Relaxed structures: B6C

The amount of Ga in B6C was varied, by putting it in place of one C atom in cells of 56 and 28 atoms. In each cell the atoms and the lattice relaxed.

B6C (R-3m), relaxed in MS-B86bl (VASP):
{"group": "R-3m", "cell": {"a": 5.568, "c": 12.306}, "sites": [["B", "18h", 0.0124, 0.5062, 0.8077], ["B", "18h", 0.108, 0.554, 0.0551], ["C", "6c", 0, 0, 0.1314]]}

Ga substituting for C in B6C (R-3m), 12.5% Ga, relaxed in r2SCAN (our DFT code):
{"group": "R3m", "cell": {"a": 11.099, "c": 12.28}, "sites": [["B", "9b", 0.0561, 0.1123, 0.6134], ["B", "9b", 0.0809, 0.1617, 0.8562], ["B", "9b", 0.0867, 0.1734, 0.4762], ["B", "9b", 0.1089, 0.5545, 0.3879], ["B", "9b", 0.1105, 0.0552, 0.3907], ["B", "9b", 0.1714, 0.0857, 0.148], ["B", "9b", 0.1729, 0.0865, 0.528], ["B", "9b", 0.2206, 0.1103, 0.2819], ["B", "18c", 0.008, 0.2547, 0.1961], ["B", "18c", 0.055, 0.4458, 0.6124], ["B", "18c", 0.0868, 0.4136, 0.4746], ["B", "18c", 0.1119, 0.392, 0.7221], ["C", "3a", 0, 0, 0.8794], ["C", "9b", 0.0008, 0.5004, 0.131], ["C", "9b", 0.1674, 0.3348, 0.2058], ["Ga", "3a", 0, 0, 0.0321]]}

Ga substituting for C in B6C (R-3m), 12.5% Ga, relaxed in PBEsol (our DFT code):
{"group": "R3m", "cell": {"a": 11.075, "c": 12.253}, "sites": [["B", "9b", 0.0561, 0.1121, 0.6137], ["B", "9b", 0.0811, 0.1621, 0.8557], ["B", "9b", 0.0867, 0.1734, 0.4763], ["B", "9b", 0.1078, 0.5539, 0.3876], ["B", "9b", 0.1104, 0.0552, 0.391], ["B", "9b", 0.1693, 0.0846, 0.1485], ["B", "9b", 0.1728, 0.0864, 0.5284], ["B", "9b", 0.221, 0.1105, 0.2822], ["B", "18c", 0.0079, 0.2544, 0.1963], ["B", "18c", 0.0553, 0.4461, 0.6123], ["B", "18c", 0.0863, 0.4133, 0.4743], ["B", "18c", 0.1127, 0.393, 0.7223], ["C", "3a", 0, 0, 0.8773], ["C", "9b", 0.0009, 0.5004, 0.1306], ["C", "9b", 0.1674, 0.3348, 0.2063], ["Ga", "3a", 0, 0, 0.0304]]}

Ga substituting for C in B6C (R-3m), 12.5% Ga, relaxed in r2SCAN+SOC (our DFT code):
{"group": "R3m", "cell": {"a": 11.098, "c": 12.281}, "sites": [["B", "9b", 0.0561, 0.1122, 0.6134], ["B", "9b", 0.0809, 0.1617, 0.8563], ["B", "9b", 0.0867, 0.1734, 0.4762], ["B", "9b", 0.1089, 0.5545, 0.3879], ["B", "9b", 0.1105, 0.0552, 0.3907], ["B", "9b", 0.1714, 0.0857, 0.148], ["B", "9b", 0.1729, 0.0865, 0.528], ["B", "9b", 0.2206, 0.1103, 0.2819], ["B", "18c", 0.008, 0.2547, 0.196], ["B", "18c", 0.055, 0.4458, 0.6124], ["B", "18c", 0.0868, 0.4136, 0.4746], ["B", "18c", 0.1119, 0.392, 0.7221], ["C", "3a", 0, 0, 0.8794], ["C", "9b", 0.0008, 0.5004, 0.131], ["C", "9b", 0.1674, 0.3348, 0.2058], ["Ga", "3a", 0, 0, 0.0321]]}

Ga substituting for C in B6C (R-3m), 12.5% Ga, relaxed in MS-B86bl (VASP):
{"group": "R3m", "cell": {"a": 11.145, "c": 12.358}, "sites": [["B", "9b", 0.0562, 0.1123, 0.6139], ["B", "9b", 0.081, 0.1621, 0.8558], ["B", "9b", 0.0865, 0.1731, 0.4767], ["B", "9b", 0.1083, 0.5542, 0.3877], ["B", "9b", 0.1105, 0.0552, 0.3909], ["B", "9b", 0.1698, 0.0849, 0.1484], ["B", "9b", 0.1725, 0.0863, 0.5282], ["B", "9b", 0.2204, 0.1102, 0.2824], ["B", "18c", 0.0078, 0.2545, 0.196], ["B", "18c", 0.0551, 0.4459, 0.6125], ["B", "18c", 0.0863, 0.4135, 0.4746], ["B", "18c", 0.1122, 0.3924, 0.7219], ["C", "3a", 0, 0, 0.8773], ["C", "9b", 0.0008, 0.5004, 0.1314], ["C", "9b", 0.1674, 0.3349, 0.2056], ["Ga", "3a", 0, 0, 0.0295]]}

Ga substituting for C in B6C (R-3m), 12.5% Ga, relaxed in HSE06 (our DFT code):
{"group": "R3m", "cell": {"a": 11.066, "c": 12.276}, "sites": [["B", "9b", 0.0562, 0.1123, 0.6137], ["B", "9b", 0.081, 0.162, 0.8553], ["B", "9b", 0.0865, 0.173, 0.4768], ["B", "9b", 0.1076, 0.5538, 0.3877], ["B", "9b", 0.1104, 0.0552, 0.3911], ["B", "9b", 0.1695, 0.0847, 0.149], ["B", "9b", 0.1724, 0.0862, 0.528], ["B", "9b", 0.221, 0.1105, 0.2824], ["B", "18c", 0.0077, 0.2544, 0.1961], ["B", "18c", 0.0553, 0.4462, 0.6122], ["B", "18c", 0.086, 0.4135, 0.4745], ["B", "18c", 0.1126, 0.3929, 0.7223], ["C", "3a", 0, 0, 0.877], ["C", "9b", 0.0008, 0.5004, 0.1316], ["C", "9b", 0.1675, 0.3349, 0.2055], ["Ga", "3a", 0, 0, 0.0287]]}

Ga substituting for C in B6C (R-3m), 25% Ga, relaxed in r2SCAN (our DFT code):
{"group": "R3m", "cell": {"a": 5.582, "c": 24.576}, "sites": [["B", "9b", 0.0132, 0.5066, 0.0959], ["B", "9b", 0.1051, 0.5526, 0.9724], ["B", "9b", 0.1086, 0.2171, 0.8047], ["B", "9b", 0.1731, 0.3463, 0.9258], ["B", "9b", 0.1735, 0.347, 0.7371], ["B", "9b", 0.1743, 0.3486, 0.2336], ["B", "9b", 0.2171, 0.1086, 0.6943], ["B", "9b", 0.2211, 0.1105, 0.1909], ["C", "3a", 0, 0, 0.0581], ["C", "3a", 0, 0, 0.4341], ["C", "3a", 0, 0, 0.5626], ["Ga", "3a", 0, 0, 0.9813]]}

Ga substituting for C in B6C (R-3m), 25% Ga, relaxed in PBEsol (our DFT code):
{"group": "R3m", "cell": {"a": 5.568, "c": 24.52}, "sites": [["B", "9b", 0.0132, 0.5066, 0.0959], ["B", "9b", 0.1062, 0.5531, 0.9722], ["B", "9b", 0.1083, 0.2166, 0.8048], ["B", "9b", 0.1718, 0.3436, 0.9256], ["B", "9b", 0.1732, 0.3463, 0.7372], ["B", "9b", 0.1742, 0.3484, 0.2334], ["B", "9b", 0.2172, 0.1086, 0.6942], ["B", "9b", 0.2207, 0.1103, 0.1909], ["C", "3a", 0, 0, 0.0589], ["C", "3a", 0, 0, 0.4344], ["C", "3a", 0, 0, 0.5621], ["Ga", "3a", 0, 0, 0.982]]}

Ga substituting for C in B6C (R-3m), 25% Ga, relaxed in r2SCAN+SOC (our DFT code):
{"group": "R3m", "cell": {"a": 5.582, "c": 24.577}, "sites": [["B", "9b", 0.0132, 0.5066, 0.0958], ["B", "9b", 0.105, 0.5525, 0.9724], ["B", "9b", 0.1086, 0.2171, 0.8047], ["B", "9b", 0.1731, 0.3463, 0.9258], ["B", "9b", 0.1735, 0.347, 0.7371], ["B", "9b", 0.1743, 0.3486, 0.2336], ["B", "9b", 0.2171, 0.1086, 0.6943], ["B", "9b", 0.2211, 0.1105, 0.1909], ["C", "3a", 0, 0, 0.0581], ["C", "3a", 0, 0, 0.4341], ["C", "3a", 0, 0, 0.5626], ["Ga", "3a", 0, 0, 0.9813]]}

Ga substituting for C in B6C (R-3m), 25% Ga, relaxed in MS-B86bl (VASP):
{"group": "R3m", "cell": {"a": 5.604, "c": 24.747}, "sites": [["B", "9b", 0.0126, 0.5063, 0.0955], ["B", "9b", 0.1053, 0.5526, 0.9724], ["B", "9b", 0.1088, 0.2175, 0.8047], ["B", "9b", 0.1723, 0.3446, 0.9258], ["B", "9b", 0.1731, 0.3461, 0.737], ["B", "9b", 0.1741, 0.3483, 0.2338], ["B", "9b", 0.2174, 0.1087, 0.694], ["B", "9b", 0.2214, 0.1107, 0.1907], ["C", "3a", 0, 0, 0.0589], ["C", "3a", 0, 0, 0.4336], ["C", "3a", 0, 0, 0.5631], ["Ga", "3a", 0, 0, 0.9824]]}

Ga substituting for C in B6C (R-3m), 25% Ga, relaxed in HSE06 (our DFT code):
{"group": "R3m", "cell": {"a": 5.564, "c": 24.611}, "sites": [["B", "9b", 0.0115, 0.5058, 0.4078], ["B", "9b", 0.013, 0.5065, 0.5961], ["B", "9b", 0.0147, 0.5073, 0.0996], ["B", "9b", 0.1084, 0.2169, 0.3057], ["B", "9b", 0.1105, 0.221, 0.8093], ["B", "9b", 0.1726, 0.3452, 0.2377], ["B", "9b", 0.2172, 0.1086, 0.1954], ["B", "9b", 0.2188, 0.4376, 0.3612], ["C", "3a", 0, 0, 0.4367], ["C", "3a", 0, 0, 0.5665], ["C", "3a", 0, 0, 0.9413], ["Ga", "3a", 0, 0, 0.0174]]}
